Relaxed structures: BaLa2FeS5

In BaLa2FeS5, one Fe atom in 4 was replaced by Al, Cr or Sb. All runs used one cell of 36 atoms, in which the atoms and the lattice relaxed.

Al substituting for Fe in BaLa2FeS5 (I4/mcm), 1 in 4, spin-polarized, relaxed in r2SCAN:
{"group": "Amm2", "cell": {"a": 11.31, "b": 11.315, "c": 13.592}, "sites": [["Al", "2b", 0.5, 0, 0.4989], ["Ba", "8f", 0.2464, 0.2457, 0.0002], ["Fe", "2a", 0, 0, 0.0009], ["Fe", "2a", 0, 0, 0.4975], ["Fe", "2b", 0.5, 0, 0.0003], ["La", "4c", 0.1614, 0, 0.2487], ["La", "4c", 0.3357, 0, 0.7535], ["La", "4d", 0, 0.1614, 0.7487], ["La", "4e", 0.5, 0.1641, 0.2479], ["S", "4c", 0.1486, 0, 0.6143], ["S", "4c", 0.1488, 0, 0.8887], ["S", "4c", 0.3518, 0, 0.1146], ["S", "4c", 0.3523, 0, 0.3916], ["S", "4d", 0, 0.1476, 0.1154], ["S", "4d", 0, 0.1504, 0.3884], ["S", "4e", 0.5, 0.1481, 0.6056], ["S", "4e", 0.5, 0.1482, 0.8839], ["S", "8f", 0.2511, 0.2489, 0.2498]]}

Al substituting for Fe in BaLa2FeS5 (I4/mcm), 1 in 4, spin-polarized, relaxed in PBEsol (doubtful: it relaxed to a cell whose proportions differ from the given one's by over 8%):
{"group": "Amm2", "cell": {"a": 11.124, "b": 11.126, "c": 13.289}, "sites": [["Al", "2b", 0.5, 0, 0.4994], ["Ba", "8f", 0.2458, 0.2454, 0.0001], ["Fe", "2a", 0, 0, 0.0009], ["Fe", "2a", 0, 0, 0.5008], ["Fe", "2b", 0.5, 0, 0.9986], ["La", "4c", 0.1599, 0, 0.2478], ["La", "4c", 0.3374, 0, 0.754], ["La", "4d", 0, 0.1611, 0.7497], ["La", "4e", 0.5, 0.161, 0.2482], ["S", "4c", 0.1489, 0, 0.8894], ["S", "4c", 0.1506, 0, 0.612], ["S", "4c", 0.35, 0, 0.3906], ["S", "4c", 0.3519, 0, 0.113], ["S", "4d", 0, 0.149, 0.388], ["S", "4d", 0, 0.1494, 0.112], ["S", "4e", 0.5, 0.1498, 0.6082], ["S", "4e", 0.5, 0.1502, 0.8871], ["S", "8f", 0.2509, 0.2492, 0.25]]}

Al substituting for Fe in BaLa2FeS5 (I4/mcm), 1 in 4, spin-polarized, relaxed in HSE06:
{"group": "Amm2", "cell": {"a": 11.292, "b": 11.291, "c": 13.657}, "sites": [["Al", "2b", 0.5, 0, 0.4988], ["Ba", "8f", 0.2432, 0.2464, 0.0002], ["Fe", "2a", 0, 0, 0.0049], ["Fe", "2a", 0, 0, 0.4964], ["Fe", "2b", 0.5, 0, 0.0037], ["La", "4c", 0.1589, 0, 0.2498], ["La", "4c", 0.334, 0, 0.753], ["La", "4d", 0, 0.1605, 0.7499], ["La", "4e", 0.5, 0.1649, 0.2487], ["S", "4c", 0.1479, 0, 0.8859], ["S", "4c", 0.1487, 0, 0.6154], ["S", "4c", 0.3503, 0, 0.1151], ["S", "4c", 0.3539, 0, 0.3899], ["S", "4d", 0, 0.1495, 0.1162], ["S", "4d", 0, 0.1513, 0.3864], ["S", "4e", 0.5, 0.1466, 0.8819], ["S", "4e", 0.5, 0.1482, 0.6055], ["S", "8f", 0.2521, 0.2486, 0.25]]}

Al substituting for Fe in BaLa2FeS5 (I4/mcm), 1 in 4, spin-polarized, relaxed in HSEsol:
{"group": "Amm2", "cell": {"a": 11.169, "b": 11.166, "c": 13.501}, "sites": [["Al", "2b", 0.5, 0, 0.499], ["Ba", "8f", 0.2438, 0.2464, 0], ["Fe", "2a", 0, 0, 0.0042], ["Fe", "2a", 0, 0, 0.4967], ["Fe", "2b", 0.5, 0, 0.0032], ["La", "4c", 0.1584, 0, 0.2495], ["La", "4c", 0.3353, 0, 0.7532], ["La", "4d", 0, 0.1596, 0.7497], ["La", "4e", 0.5, 0.1634, 0.2486], ["S", "4c", 0.1486, 0, 0.8868], ["S", "4c", 0.1498, 0, 0.6143], ["S", "4c", 0.3497, 0, 0.1143], ["S", "4c", 0.3526, 0, 0.39], ["S", "4d", 0, 0.15, 0.1153], ["S", "4d", 0, 0.1518, 0.387], ["S", "4e", 0.5, 0.148, 0.8832], ["S", "4e", 0.5, 0.1491, 0.6063], ["S", "8f", 0.2518, 0.2486, 0.25]]}

Cr substituting for Fe in BaLa2FeS5 (I4/mcm), 1 in 4, spin-polarized, relaxed in r2SCAN:
{"group": "Amm2", "cell": {"a": 11.335, "b": 11.293, "c": 13.668}, "sites": [["Ba", "8f", 0.2485, 0.2484, 0.5004], ["Cr", "2b", 0.5, 0, 0.5009], ["Fe", "2a", 0, 0, 0.4975], ["Fe", "2a", 0, 0, 0.9971], ["Fe", "2b", 0.5, 0, 0.9978], ["La", "4c", 0.1625, 0, 0.2479], ["La", "4c", 0.3364, 0, 0.7497], ["La", "4d", 0, 0.1632, 0.7485], ["La", "4e", 0.5, 0.1615, 0.2488], ["S", "4c", 0.147, 0, 0.6148], ["S", "4c", 0.1499, 0, 0.8893], ["S", "4c", 0.35, 0, 0.3841], ["S", "4c", 0.353, 0, 0.1131], ["S", "4d", 0, 0.1477, 0.1139], ["S", "4d", 0, 0.1501, 0.3891], ["S", "4e", 0.5, 0.1472, 0.6157], ["S", "4e", 0.5, 0.1495, 0.8871], ["S", "8f", 0.2494, 0.2498, 0.2503]]}

Cr substituting for Fe in BaLa2FeS5 (I4/mcm), 1 in 4, spin-polarized, relaxed in PBEsol (doubtful: it relaxed to a cell whose proportions differ from the given one's by over 8%):
{"group": "Amm2", "cell": {"a": 11.107, "b": 11.102, "c": 13.296}, "sites": [["Ba", "8f", 0.2477, 0.2465, 0], ["Cr", "2b", 0.5, 0, 0.4993], ["Fe", "2a", 0, 0, 0.0008], ["Fe", "2a", 0, 0, 0.5004], ["Fe", "2b", 0.5, 0, 0.9992], ["La", "4c", 0.161, 0, 0.2482], ["La", "4c", 0.3385, 0, 0.753], ["La", "4d", 0, 0.1608, 0.7498], ["La", "4e", 0.5, 0.1612, 0.2486], ["S", "4c", 0.1491, 0, 0.8893], ["S", "4c", 0.1504, 0, 0.6117], ["S", "4c", 0.3508, 0, 0.1116], ["S", "4c", 0.3547, 0, 0.3874], ["S", "4d", 0, 0.1493, 0.3882], ["S", "4d", 0, 0.1497, 0.1119], ["S", "4e", 0.5, 0.1447, 0.6118], ["S", "4e", 0.5, 0.1508, 0.8886], ["S", "8f", 0.2509, 0.2492, 0.25]]}

Cr substituting for Fe in BaLa2FeS5 (I4/mcm), 1 in 4, spin-polarized, relaxed in HSE06:
{"group": "Amm2", "cell": {"a": 11.311, "b": 11.276, "c": 13.786}, "sites": [["Ba", "8f", 0.2484, 0.2498, 0.5002], ["Cr", "2b", 0.5, 0, 0.5018], ["Fe", "2a", 0, 0, 0.4964], ["Fe", "2a", 0, 0, 0.9963], ["Fe", "2b", 0.5, 0, 0.9959], ["La", "4c", 0.1634, 0, 0.2474], ["La", "4c", 0.3359, 0, 0.749], ["La", "4d", 0, 0.1635, 0.7482], ["La", "4e", 0.5, 0.1613, 0.2493], ["S", "4c", 0.1465, 0, 0.6169], ["S", "4c", 0.151, 0, 0.8874], ["S", "4c", 0.3502, 0, 0.3826], ["S", "4c", 0.3532, 0, 0.1157], ["S", "4d", 0, 0.1474, 0.1161], ["S", "4d", 0, 0.1514, 0.3871], ["S", "4e", 0.5, 0.1466, 0.6185], ["S", "4e", 0.5, 0.1518, 0.8867], ["S", "8f", 0.2496, 0.2499, 0.7498]]}

Cr substituting for Fe in BaLa2FeS5 (I4/mcm), 1 in 4, spin-polarized, relaxed in HSEsol:
{"group": "Amm2", "cell": {"a": 11.19, "b": 11.149, "c": 13.612}, "sites": [["Ba", "8f", 0.2484, 0.2492, 0.5003], ["Cr", "2b", 0.5, 0, 0.5013], ["Fe", "2a", 0, 0, 0.497], ["Fe", "2a", 0, 0, 0.9966], ["Fe", "2b", 0.5, 0, 0.9965], ["La", "4c", 0.1618, 0, 0.2476], ["La", "4c", 0.3371, 0, 0.749], ["La", "4d", 0, 0.1622, 0.7484], ["La", "4e", 0.5, 0.1603, 0.2492], ["S", "4c", 0.1475, 0, 0.6162], ["S", "4c", 0.1515, 0, 0.888], ["S", "4c", 0.3493, 0, 0.3831], ["S", "4c", 0.3522, 0, 0.1145], ["S", "4d", 0, 0.1484, 0.1152], ["S", "4d", 0, 0.1518, 0.3876], ["S", "4e", 0.5, 0.1476, 0.6175], ["S", "4e", 0.5, 0.152, 0.8871], ["S", "8f", 0.2496, 0.25, 0.2501]]}

Sb substituting for Fe in BaLa2FeS5 (I4/mcm), 1 in 4, spin-polarized, relaxed in r2SCAN:
36
Lattice="-4.1717 3.9421 -6.976 3.9027 -3.9993 -6.8538 -8.137 -8.0037 -0.1883" pbc="T T T"
S -8.372 -8.024 -14.011
S -7.235 -5.139 -12.004
S -1.437 -2.84 -11.98
Ba -4.146 -4.079 -10.437
Fe -0.243 -3.994 -10.376
Ba -0.302 -0.101 -10.43
S -9.398 -5.004 -9.082
S -5.363 -6.849 -8.913
S -3.103 -1.297 -8.868
S -1.398 -5.185 -8.822
S 0.996 -2.892 -8.825
S -6.663 -3.05 -8.703
La -5.599 -9.412 -7.241
S -0.294 -0.004 -7.213
S -8.209 -0.085 -7.09
La -2.858 -6.7 -7.04
La -6.962 -5.348 -7.035
La -9.528 -2.692 -7.004
La -1.504 -2.717 -7
La -2.867 1.291 -6.97
La 1.167 -5.335 -6.865
La -5.432 -1.34 -6.91
S -4.152 -4.161 -6.686
S -5.989 -7.334 -5.373
S -9.448 -5.188 -5.254
S -7.077 -2.854 -5.168
S 0.999 -2.835 -5.081
S -2.946 -1.153 -5.113
S -1.323 -5.331 -5
Sb -4.185 -7.331 -3.652
Fe -8.148 -4.121 -3.57
Fe -0.121 -4.085 -3.549
Ba -3.965 -3.733 -3.455
Ba -0.286 -0.126 -3.473
S -6.798 -5.232 -2.105
S -1.176 -2.81 -1.885

Sb substituting for Fe in BaLa2FeS5 (I4/mcm), 1 in 4, spin-polarized, relaxed in PBEsol (doubtful: it relaxed to a cell whose proportions differ from the given one's by over 8%):
36
Lattice="-4.1025 3.8789 -6.8052 3.8269 -3.9439 -6.6843 -7.9866 -7.8799 -0.1955" pbc="T T T"
S -7.131 -5.103 -11.752
S -1.43 -2.778 -11.652
Ba -4.099 -4.034 -10.172
Fe -0.256 -3.941 -10.156
Fe -4.218 -0.146 -10.22
Ba -0.267 -0.073 -10.177
S -9.184 -4.993 -8.849
S -5.262 -6.748 -8.711
S -3.03 -1.274 -8.669
S -1.384 -5.11 -8.624
S 0.959 -2.859 -8.641
S -6.554 -2.962 -8.48
La -5.457 -9.273 -7.115
S -0.273 -0.037 -7.009
La -2.842 -6.623 -6.855
La -6.849 -5.26 -6.875
La -9.344 -2.661 -6.862
S -8.068 -0.064 -6.888
La -1.463 -2.704 -6.807
La -2.803 1.269 -6.822
La 1.121 -5.24 -6.687
La -5.326 -1.289 -6.727
S -4.089 -4.074 -6.559
S -5.904 -7.248 -5.269
S -9.287 -5.13 -5.098
S -6.926 -2.808 -5.008
S -2.884 -1.142 -4.963
S -1.338 -5.211 -4.857
S 0.997 -2.812 -4.946
Sb -4.122 -7.152 -3.573
Fe -8.008 -4.076 -3.521
Ba -3.947 -3.675 -3.373
Ba -0.279 -0.134 -3.393
S -6.665 -5.172 -2.104
S -1.184 -2.778 -1.86
S -7.952 -7.872 -0.225

Sb substituting for Fe in BaLa2FeS5 (I4/mcm), 1 in 4, spin-polarized, relaxed in HSE06:
36
Lattice="-4.1874 3.9908 -7.041 3.9059 -3.9497 -6.8549 -8.159 -8.0034 -0.1392" pbc="T T T"
S -8.438 -7.915 -13.982
S -7.359 -5.035 -12.069
S -1.499 -2.781 -12.014
Ba -4.201 -4.062 -10.514
Fe -4.264 -0.075 -10.547
Ba -0.314 0.096 -10.453
Fe -0.262 -3.892 -10.422
S -5.388 -6.778 -8.893
S -9.458 -5.066 -8.932
S -3.104 -1.267 -8.865
S -1.439 -5.118 -8.816
S -6.65 -3.054 -8.806
S 1.035 -2.922 -8.775
La -5.631 -9.328 -7.181
S -8.245 -0.065 -7.174
S -0.262 -0.032 -7.249
La -7.056 -5.321 -7.101
La -9.611 -2.689 -7.111
La -2.91 -6.638 -6.975
La -1.503 -2.682 -6.996
La -5.473 -1.349 -6.996
La -2.834 1.341 -7.028
La 1.183 -5.288 -6.842
S -4.157 -4.072 -6.651
S -6.028 -7.226 -5.377
S -7.154 -2.824 -5.259
S -9.544 -5.142 -5.232
S -1.225 -5.266 -5.071
S 1.005 -2.761 -5.063
S -2.898 -1.106 -5.109
Sb -4.139 -7.139 -3.772
Fe -8.175 -4.097 -3.592
Ba -3.955 -3.663 -3.45
Ba -0.167 -0.103 -3.392
S -6.863 -5.201 -2.043
S -1.165 -2.808 -1.833

Sb substituting for Fe in BaLa2FeS5 (I4/mcm), 1 in 4, spin-polarized, relaxed in HSEsol:
36
Lattice="-4.1076 3.8592 -6.9103 3.8397 -3.9665 -6.8164 -8.0481 -7.9281 -0.2173" pbc="T T T"
S -7.177 -5.146 -11.938
S -1.434 -2.846 -11.926
Ba -4.112 -4.066 -10.354
Fe -4.23 -0.193 -10.385
Ba -0.345 -0.17 -10.389
S -9.265 -4.978 -9.022
S -5.232 -6.806 -8.815
S -1.352 -5.151 -8.758
S 0.979 -2.867 -8.761
S -3.052 -1.371 -8.801
S -6.678 -2.975 -8.608
La -5.529 -9.324 -7.237
S -0.273 -0.004 -7.218
La -6.851 -5.345 -7.058
S -12.105 -4.037 -7.134
La -2.803 -6.659 -7.032
La -9.393 -2.696 -6.976
S -8.089 -0.122 -6.997
La -1.454 -2.739 -6.942
La -2.834 1.23 -6.928
La 1.116 -5.27 -6.832
La -5.34 -1.354 -6.842
S -4.127 -4.151 -6.65
S -6.033 -7.327 -5.316
S -9.369 -5.196 -5.23
S -6.955 -2.835 -5.092
S 0.974 -2.812 -5.079
S -2.881 -1.179 -5.105
S -1.32 -5.273 -5.004
Sb -4.199 -7.264 -3.706
Fe -8.078 -4.14 -3.653
Fe -4.063 -0.009 -3.544
Ba -3.909 -3.727 -3.423
Ba -0.327 -0.167 -3.412
S -6.699 -5.174 -2.069
S -1.176 -2.775 -1.864
